Relaxed structures: CdZnSSe

A uniaxial stress strained CdZnSSe along [0001]. Positive strain is tensile. Indices refer to the conventional cell of the ordered crystal (P3m1). The atoms and the rest of the lattice relaxed, so that the only stress is the imposed one.

CdZnSSe (P3m1), -0.8% uniaxial strain along [0001], relaxed in PBEsol (VASP):
{"group": "P3m1", "cell": {"a": 4.026, "c": 6.675}, "sites": [["Cd", "1a", 0, 0, 0.9823], ["S", "1a", 0, 0, 0.6071], ["Se", "1c", "2/3", "1/3", 0.1482], ["Zn", "1c", "2/3", "1/3", 0.5124]]}

CdZnSSe (P3m1), -0.8% uniaxial strain along [0001], relaxed in r2SCAN (GPAW):
{"group": "P3m1", "cell": {"a": 4.045, "c": 6.715}, "sites": [["Cd", "1a", 0, 0, 0.9829], ["S", "1a", 0, 0, 0.6076], ["Se", "1c", "2/3", "1/3", 0.1485], ["Zn", "1c", "2/3", "1/3", 0.5109]]}

CdZnSSe (P3m1), -0.8% uniaxial strain along [0001], relaxed in LDA (CP2K):
{"group": "P3m1", "cell": {"a": 3.985, "c": 6.638}, "sites": [["Cd", "1a", 0, 0, 0.9823], ["S", "1a", 0, 0, 0.6064], ["Se", "1c", "2/3", "1/3", 0.149], ["Zn", "1c", "2/3", "1/3", 0.5123]]}

CdZnSSe (P3m1), -1.6% uniaxial strain along [0001], relaxed in PBEsol (VASP):
{"group": "P3m1", "cell": {"a": 4.036, "c": 6.621}, "sites": [["Cd", "1a", 0, 0, 0.9832], ["S", "1a", 0, 0, 0.606], ["Se", "1c", "2/3", "1/3", 0.1473], ["Zn", "1c", "2/3", "1/3", 0.5134]]}

CdZnSSe (P3m1), -1.6% uniaxial strain along [0001], relaxed in r2SCAN (GPAW):
{"group": "P3m1", "cell": {"a": 4.055, "c": 6.661}, "sites": [["Cd", "1a", 0, 0, 0.9839], ["S", "1a", 0, 0, 0.6065], ["Se", "1c", "2/3", "1/3", 0.1476], ["Zn", "1c", "2/3", "1/3", 0.512]]}

CdZnSSe (P3m1), -1.6% uniaxial strain along [0001], relaxed in LDA (CP2K):
{"group": "P3m1", "cell": {"a": 3.995, "c": 6.584}, "sites": [["Cd", "1a", 0, 0, 0.9832], ["S", "1a", 0, 0, 0.6053], ["Se", "1c", "2/3", "1/3", 0.1481], ["Zn", "1c", "2/3", "1/3", 0.5133]]}

CdZnSSe (P3m1), -2.4% uniaxial strain along [0001], relaxed in PBEsol (VASP):
{"group": "P3m1", "cell": {"a": 4.047, "c": 6.567}, "sites": [["Cd", "1a", 0, 0, 0.9843], ["S", "1a", 0, 0, 0.6048], ["Se", "1c", "2/3", "1/3", 0.1463], ["Zn", "1c", "2/3", "1/3", 0.5146]]}

CdZnSSe (P3m1), -2.4% uniaxial strain along [0001], relaxed in LDA (GPAW):
{"group": "P3m1", "cell": {"a": 3.986, "c": 6.483}, "sites": [["Cd", "1a", 0, 0, 0.9838], ["S", "1a", 0, 0, 0.6049], ["Se", "1c", "2/3", "1/3", 0.1466], ["Zn", "1c", "2/3", "1/3", 0.5147]]}

CdZnSSe (P3m1), -2.4% uniaxial strain along [0001], relaxed in r2SCAN (GPAW):
{"group": "P3m1", "cell": {"a": 4.066, "c": 6.607}, "sites": [["Cd", "1a", 0, 0, 0.9849], ["S", "1a", 0, 0, 0.6054], ["Se", "1c", "2/3", "1/3", 0.1465], ["Zn", "1c", "2/3", "1/3", 0.5131]]}

CdZnSSe (P3m1), -2.4% uniaxial strain along [0001], other dimensions held, relaxed in PBEsol (VASP):
{"group": "P3m1", "cell": {"a": 4.015, "c": 6.567}, "sites": [["Cd", "1a", 0, 0, 0.9829], ["S", "1a", 0, 0, 0.605], ["Se", "1c", "2/3", "1/3", 0.1476], ["Zn", "1c", "2/3", "1/3", 0.5146]]}

CdZnSSe (P3m1), -2.4% uniaxial strain along [0001], other dimensions held, relaxed in r2SCAN (GPAW):
{"group": "P3m1", "cell": {"a": 4.034, "c": 6.607}, "sites": [["Cd", "1a", 0, 0, 0.9835], ["S", "1a", 0, 0, 0.6056], ["Se", "1c", "2/3", "1/3", 0.1478], ["Zn", "1c", "2/3", "1/3", 0.5131]]}

CdZnSSe (P3m1), -2.4% uniaxial strain along [0001], other dimensions held, relaxed in LDA (CP2K):
{"group": "P3m1", "cell": {"a": 3.974, "c": 6.531}, "sites": [["Cd", "1a", 0, 0, 0.9829], ["S", "1a", 0, 0, 0.6044], ["Se", "1c", "2/3", "1/3", 0.1483], ["Zn", "1c", "2/3", "1/3", 0.5144]]}
